Relaxed structures: Mo4CrMn3

In Mo4CrMn3, every Mo atom was replaced by Zr, Nb or Ta. Each began in the structure of Mo4CrMn3, and the atoms and the lattice relaxed within its symmetry.

Mo4CrMn3 (P4/mmm), spin-polarized, relaxed in PBEsol (VASP):
{"group": "P4/mmm", "cell": {"a": 2.963, "c": 11.834}, "sites": [["Cr", "1c", 0.5, 0.5, 0], ["Mn", "1d", 0.5, 0.5, 0.5], ["Mn", "2h", 0.5, 0.5, 0.252], ["Mo", "2g", 0, 0, 0.1246], ["Mo", "2g", 0, 0, 0.376]]}

Zr4CrMn3 (P4/mmm), held on the lattice of Mo4CrMn3, relaxed in PBEsol (VASP):
{"group": "P4/mmm", "cell": {"a": 2.963, "c": 11.834}, "sites": [["Cr", "1c", 0.5, 0.5, 0], ["Mn", "1d", 0.5, 0.5, 0.5], ["Mn", "2h", 0.5, 0.5, 0.2506], ["Zr", "2g", 0, 0, 0.1275], ["Zr", "2g", 0, 0, 0.3759]]}
